Computed properties of YAgTe2 (Pmm2)

This crystal was derived from YAgSe2 (Pmm2) by replacing Se by Te.

Method
The geometry is from r2SCAN (VASP, 450 eV cutoff) under symmetry constraints. Single-point runs followed with the hybrid HSE06 (VASP). Values from PBEsol (Quantum ESPRESSO) follow a separate relaxation.

Computing times, on virtual CPUs of a shared Intel Xeon server
Method | k-points | One run
r2SCAN (VASP) | 7×6×8 | not given
r2SCAN (GPAW) | 7×6×8 | 2.5 min on 4 CPUs
PBEsol (Quantum ESPRESSO) | 7×6×8 | not given
rSCAN (VASP) | 7×6×8 | not given
MS0 (VASP) | 7×6×8 | not given
HSE06 (VASP) | 8×6×8 | not given
PBE0 (VASP) | 4×3×4 | not given
One run is the wall time to compute the 4-atom cell from scratch, at fixed geometry with those k-points, plus any analysis of its bands, orbitals and charges, which differs between methods. HSE06 (VASP) takes its exact exchange from every second k-point along each axis. Semilocal runs correct the energies, forces and stresses of PBE0 (VASP) for a coarse k-mesh, and a single run's time leaves them out.

The HSE06 k-mesh misses a band edge, which was reached by a step of 0.12 eV along the r2SCAN bands. Spin-orbit coupling is left out of the properties listed below, though the crystal holds Te.

Properties
Property | Method and value
Band gap (eV) | r2SCAN gives 0.10, HSE06 gives 0.46, PBEsol gives 0.00
Formation energy (eV/atom) | r2SCAN gives −0.997, PBEsol gives −0.811
Volume per atom (Å³) | r2SCAN gives 29.10, PBEsol gives 27.14
Bulk modulus (GPa) | PBEsol gives 43
Shear modulus (GPa) | PBEsol gives 16
Debye temperature from elasticity (K) | PBEsol gives 168

PBE0 typically makes a semiconductor's gap 0.5 eV too wide. The hybrid PBE0 in the program VASP disagrees on the band gap, giving 1.20 eV.

Experiment
A sample of this composition has been made, with a cell that fits P-421m (Pöhls et al., 2018).

Stability
At 0 K, r2SCAN finds it unstable, with imaginary vibration at the zone centre (down to 26i cm⁻¹), though PBEsol finds no imaginary vibration at the zone centre.

Structure
Orthorhombic, Pmm2 (No. 25), with a = 4.496 Å, b = 5.790 Å, c = 4.472 Å
Te 1b (0, 1/2, 0.752), 1c (1/2, 0, 0.375)
Y 1d (1/2, 1/2, 0.218)
Ag 1a (0, 0, 0.001)

Y has 6 Te at 2.98 to 3.28 Å; Ag has 4 Te at 2.80 to 3.10 Å.